Relaxed structures: Sr2NbTiO6

One point defect at a time was put into Sr2NbTiO6: O vacancy (next to 2 Nb); Sr vacancy. The perfect cell has 30 atoms. Its lattice was held, and the atoms relaxed.

A neutral O vacancy (next to 2 Nb) in Sr2NbTiO6 (P4/mmm), 30-atom cell, relaxed in PBEsol (VASP):
{"group": "C2/m", "cell": {"a": 11.208, "b": 7.909, "c": 8.85, "beta": 108.23}, "sites": [["Nb", "2b", 0, 0.5, 0], ["Nb", "4i", 0.1593, 0, 0.6598], ["O", "2d", 0, 0.5, 0.5], ["O", "4g", 0, 0.2485, 0], ["O", "4i", 0.0712, 0, 0.8212], ["O", "4i", 0.0788, 0.5, 0.8282], ["O", "4i", 0.1719, 0.5, 0.1641], ["O", "4i", 0.1723, 0, 0.1577], ["O", "4i", 0.2424, 0, 0.4926], ["O", "8j", 0.1611, 0.2496, 0.661], ["Sr", "4e", 0.25, 0.25, 0], ["Sr", "8j", 0.0849, 0.2534, 0.3315], ["Ti", "2a", 0, 0, 0], ["Ti", "4i", 0.1653, 0.5, 0.6674]]}

A neutral Sr vacancy in Sr2NbTiO6 (P4/mmm), 30-atom cell, relaxed in PBEsol (VASP):
29
Lattice="5.5928 0 3.9706 0 5.5928 3.9706 -5.5928 -5.5928 3.9706" pbc="T T T"
Ti 0 0 0
O -2.796 -2.796 1.985
O -0.104 0.017 1.995
Sr 0 2.796 1.985
O -4.222 -4.165 3.919
Ti 0.01 0.018 3.94
O 1.357 4.154 3.948
Nb -2.793 -2.84 3.994
O 1.332 -1.456 4.019
O -1.429 -1.373 3.974
O -1.393 1.409 4
O 1.364 1.424 4.026
Nb 2.796 2.796 3.971
Sr 2.776 0.002 5.942
Sr 0.016 2.826 5.944
Sr -0.016 -2.826 5.968
O -2.817 -2.715 5.952
Sr -2.776 -0.002 5.969
O 0 0 5.956
O 2.817 2.715 5.96
O -1.364 -1.424 7.886
O 1.393 -1.409 7.912
O 1.429 1.373 7.938
O -1.332 1.456 7.893
Nb 2.793 2.84 7.918
O -1.357 -4.154 7.964
Ti -0.01 -0.018 7.972
O 4.222 4.165 7.993
O 0.104 -0.017 9.917
